Relaxed structures: Ir5Pt

Films of Ir5Pt were cut with (010) or (100) faces. Each has the bulk's composition, and bare surfaces. The in-plane lattice was held at the bulk's, and all atoms relaxed.

The (010) surface of Ir5Pt (Cmmm), 11.6 Å film, relaxed in r2SCAN:
12
Lattice="3.855 0 0 0 3.8553 0 0 0 22.7209" pbc="T T F"
Ir 0 0 6.6
Ir 1.928 1.928 6.599
Ir 0 1.928 8.44
Pt 1.928 0 8.459
Ir 0 0 10.401
Ir 1.928 1.928 10.434
Ir 1.928 0 12.287
Ir 0 1.928 12.32
Ir 0 0 14.281
Pt 1.928 1.928 14.262
Ir 1.928 0 16.122
Ir 0 1.928 16.121

The (010) surface of Ir5Pt (Cmmm), 11.6 Å film, relaxed in PBEsol:
12
Lattice="3.8411 0 0 0 3.8398 0 0 0 22.7209" pbc="T T F"
Ir 0 0 6.617
Ir 1.921 1.92 6.615
Pt 1.921 0 8.47
Ir 0 1.92 8.453
Ir 0 0 10.407
Ir 1.921 1.92 10.434
Ir 1.921 0 12.286
Ir 0 1.92 12.314
Ir 0 0 14.268
Pt 1.921 1.92 14.251
Ir 1.921 0 16.106
Ir 0 1.92 16.104

The (100) surface of Ir5Pt (Cmmm), 7.7 Å film, relaxed in r2SCAN:
24
Lattice="11.6108 0 0 0 3.855 0 0 0 18.7613" pbc="T T F"
Pt 0 1.928 6.482
Ir 1.991 0 6.561
Ir 5.805 0 6.612
Ir 9.62 0 6.561
Ir 3.907 1.928 6.594
Ir 7.703 1.928 6.594
Ir 0 0 8.34
Ir 3.853 0 8.42
Ir 7.758 0 8.42
Ir 2 1.928 8.366
Ir 9.611 1.928 8.366
Pt 5.805 1.928 8.514
Pt 0 1.928 10.247
Ir 1.953 0 10.342
Ir 9.658 0 10.342
Ir 5.805 0 10.422
Ir 3.806 1.928 10.396
Ir 7.805 1.928 10.396
Ir 0 0 12.149
Ir 3.814 0 12.2
Ir 7.797 0 12.2
Ir 1.898 1.928 12.167
Ir 9.713 1.928 12.167
Pt 5.805 1.928 12.279

The (100) surface of Ir5Pt (Cmmm), 7.7 Å film, relaxed in PBEsol:
24
Lattice="11.5621 0 0 0 3.8411 0 0 0 18.7613" pbc="T T F"
Pt 0 1.921 6.505
Ir 1.977 0 6.572
Ir 5.781 0 6.613
Ir 9.585 0 6.572
Ir 3.882 1.921 6.598
Ir 7.68 1.921 6.598
Ir 0 0 8.358
Ir 3.836 0 8.42
Ir 7.726 0 8.42
Ir 1.982 1.921 8.378
Ir 9.58 1.921 8.378
Pt 5.781 1.921 8.498
Ir 1.945 0 10.341
Ir 9.617 0 10.341
Pt 0 1.921 10.263
Ir 5.781 0 10.404
Ir 3.799 1.921 10.383
Ir 7.763 1.921 10.383
Ir 0 0 12.148
Ir 3.804 0 12.19
Ir 7.759 0 12.19
Ir 1.899 1.921 12.164
Ir 9.663 1.921 12.164
Pt 5.781 1.921 12.256
